Relaxed structures: Fe2RhAu

The outermost plane of Au on both faces of a (100) film of Fe2RhAu was replaced by Ni, Zn or Ag. The film has 16 atoms in its cell. They relaxed, at the in-plane lattice that an earlier step gave it.

A (100) film of Fe2RhAu, about 8 Å thick ({110} on the underlying tetragonal axes), spin-polarized, relaxed in PBEsol (VASP):
16
Lattice="7.4045 0 0 0 3.8159 0 0 0 18.7238" pbc="T T F"
Au 0 1.908 6.396
Fe 1.915 0 6.63
Fe 5.489 0 6.63
Rh 3.702 1.908 6.571
Rh 0 0 8.305
Fe 1.868 1.908 8.358
Fe 5.537 1.908 8.358
Au 3.702 0 8.514
Au 0 1.908 10.21
Fe 1.834 0 10.366
Fe 5.57 0 10.366
Rh 3.702 1.908 10.419
Fe 1.787 1.908 12.094
Fe 5.617 1.908 12.094
Rh 0 0 12.153
Au 3.702 0 12.328

A (100) film of Fe2RhAu, about 8 Å thick ({110} on the underlying tetragonal axes), with Ni for the outermost Au, spin-polarized, relaxed in PBEsol (VASP):
16
Lattice="7.4045 0 0 0 3.8159 0 0 0 18.9296" pbc="T T F"
Rh 3.702 1.908 6.654
Fe 1.759 0 6.766
Fe 5.645 0 6.766
Ni 0 1.908 6.834
Rh 0 0 8.49
Au 3.702 0 8.534
Fe 1.833 1.908 8.451
Fe 5.572 1.908 8.451
Au 0 1.908 10.395
Rh 3.702 1.908 10.44
Fe 1.87 0 10.479
Fe 5.535 0 10.479
Ni 3.702 0 12.096
Fe 1.943 1.908 12.164
Fe 5.462 1.908 12.164
Rh 0 0 12.276

A (100) film of Fe2RhAu, about 8 Å thick ({110} on the underlying tetragonal axes), with Zn for the outermost Au, spin-polarized, relaxed in PBEsol (VASP):
16
Lattice="7.4045 0 0 0 3.8159 0 0 0 18.9296" pbc="T T F"
Zn 0 1.908 6.648
Rh 3.702 1.908 6.704
Fe 1.907 0 6.759
Fe 5.497 0 6.759
Rh 0 0 8.375
Fe 1.869 1.908 8.469
Fe 5.535 1.908 8.469
Au 3.702 0 8.634
Au 0 1.908 10.295
Fe 1.833 0 10.46
Fe 5.572 0 10.46
Rh 3.702 1.908 10.555
Rh 0 0 12.226
Fe 1.795 1.908 12.171
Fe 5.61 1.908 12.171
Zn 3.702 0 12.282

A (100) film of Fe2RhAu, about 8 Å thick ({110} on the underlying tetragonal axes), with Ag for the outermost Au, spin-polarized, relaxed in PBEsol (VASP):
16
Lattice="7.4045 0 0 0 3.8159 0 0 0 18.9296" pbc="T T F"
Ag 0 1.908 6.404
Rh 3.702 1.908 6.696
Fe 1.967 0 6.765
Fe 5.437 0 6.765
Rh 0 0 8.341
Fe 1.865 1.908 8.448
Fe 5.54 1.908 8.448
Au 3.702 0 8.673
Au 0 1.908 10.257
Fe 1.838 0 10.482
Fe 5.567 0 10.482
Rh 3.702 1.908 10.589
Rh 0 0 12.233
Fe 1.735 1.908 12.165
Fe 5.67 1.908 12.165
Ag 3.702 0 12.525
